Relaxed structures: In4Ga4S3Se5

One point defect at a time was put into In4Ga4S3Se5: Se-on-S antisite (next to 1 Ga and 2 In); In vacancy (next to 1 Ga and 3 Se). The perfect cell has 32 atoms. Its lattice was held, and the atoms relaxed.

A neutral Se-on-S antisite (next to 1 Ga and 2 In) in In4Ga4S3Se5 (Pm), 32-atom cell, relaxed in PBE+D3(BJ) (GPAW):
32
Lattice="0 -7.6671 0 6.6473 -3.8335 0.0173 0.0423 3.8335 16.2096" pbc="T T T"
Se 5.603 -5.75 1.341
S 5.614 -9.584 1.493
S 2.095 -7.667 1.591
S 2.095 -3.833 1.591
Ga 1.049 -5.75 2.61
Ga 1.072 -1.917 2.614
In 4.41 -7.686 2.666
In 4.41 -3.815 2.666
In 1.061 -5.75 5.252
In 1.065 -1.917 5.254
In 4.381 -7.674 5.422
In 4.381 -3.827 5.422
S 2.129 -3.835 6.508
S 2.129 0.001 6.508
Se 5.533 -5.75 6.757
Se 5.539 -1.917 6.771
Se 1.11 -5.75 9.615
Se 1.107 -1.917 9.603
Se 4.591 -7.667 9.776
Se 4.591 -3.834 9.776
Ga 5.667 -5.75 10.938
Ga 5.663 -1.917 10.939
In 2.252 -3.828 10.982
In 2.252 -0.005 10.982
Ga 5.651 -5.75 13.418
Ga 5.645 -1.917 13.417
Ga 2.274 -3.826 13.566
Ga 2.274 -0.008 13.566
Se 4.54 -3.836 14.596
Se 4.54 0.003 14.596
Se 1.152 -1.917 14.706
Se 1.159 1.917 14.685

A neutral In vacancy (next to 1 Ga and 3 Se) in In4Ga4S3Se5 (Pm), 32-atom cell, spin-polarized, relaxed in PBE+D3(BJ) (GPAW):
31
Lattice="0 -7.6671 0 6.6473 -3.8335 0.0173 0.0423 3.8335 16.2096" pbc="T T T"
S 5.688 -9.582 1.452
S 5.688 -5.752 1.452
S 2.145 -7.667 1.553
S 2.153 -3.834 1.56
In 4.484 -7.667 2.606
Ga 1.113 -5.748 2.59
In 4.49 -3.834 2.615
Ga 1.113 -1.919 2.59
In 1.095 -5.75 5.242
In 1.095 -1.917 5.242
In 4.418 -7.667 5.376
In 4.418 -3.834 5.385
S 2.17 -3.834 6.484
S 2.172 0 6.482
Se 5.56 -5.753 6.745
Se 5.56 -1.914 6.745
Se 0.74 -1.854 9.693
Se 0.74 1.854 9.693
Se 4.34 -3.834 9.762
In 1.948 -3.834 10.821
Se 3.653 0 10.868
Ga 5.373 -5.72 11.022
Ga 5.373 -1.947 11.022
Ga 2.823 0 13.252
Ga 5.796 -5.658 13.445
Ga 2.448 -3.834 13.379
Ga 5.796 -2.009 13.445
Se 1.466 -1.771 14.394
Se 1.466 1.771 14.394
Se 4.6 -3.834 14.671
Se 4.865 0 14.654
